Relaxed structures: W3MoO12

In W3MoO12, one W atom in 6 (site 1 of 3) was replaced by Nb or Ta. All runs used one cell of 32 atoms, in which the atoms and the lattice relaxed.

Nb substituting for W (site 1 of 3) in W3MoO12 (P4), 1 in 6, relaxed in PBE:
{"group": "I4", "cell": {"a": 7.566, "c": 16.324}, "sites": [["Mo", "4b", 0, 0.5, 0.3934], ["Nb", "2a", 0, 0, 0.1008], ["O", "2a", 0, 0, 0.2514], ["O", "2a", 0, 0, 0.5019], ["O", "2a", 0, 0, 0.7508], ["O", "2a", 0, 0, 0.9917], ["O", "4b", 0, 0.5, 0.2519], ["O", "4b", 0, 0.5, 0.4985], ["O", "8c", 0.0001, 0.2515, 0.874], ["O", "8c", 0.0001, 0.2498, 0.3765], ["O", "8c", 0.0006, 0.751, 0.6267], ["O", "8c", 0.0006, 0.7433, 0.1227], ["W", "2a", 0, 0, 0.3577], ["W", "2a", 0, 0, 0.6089], ["W", "2a", 0, 0, 0.8587], ["W", "4b", 0, 0.5, 0.1455]]}

Ta substituting for W (site 1 of 3) in W3MoO12 (P4), 1 in 6, relaxed in PBE:
{"group": "I4", "cell": {"a": 7.575, "c": 16.203}, "sites": [["Mo", "4b", 0, 0.5, 0.3929], ["O", "2a", 0, 0, 0.2502], ["O", "2a", 0, 0, 0.5014], ["O", "2a", 0, 0, 0.7509], ["O", "2a", 0, 0, 0.9911], ["O", "4b", 0, 0.5, 0.2521], ["O", "4b", 0, 0.5, 0.499], ["O", "8c", 0.0001, 0.252, 0.8739], ["O", "8c", 0.0001, 0.2496, 0.3762], ["O", "8c", 0.0004, 0.751, 0.6266], ["O", "8c", 0.0005, 0.7436, 0.1231], ["Ta", "2a", 0, 0, 0.1028], ["W", "2a", 0, 0, 0.3578], ["W", "2a", 0, 0, 0.6094], ["W", "2a", 0, 0, 0.8601], ["W", "4b", 0, 0.5, 0.1447]]}
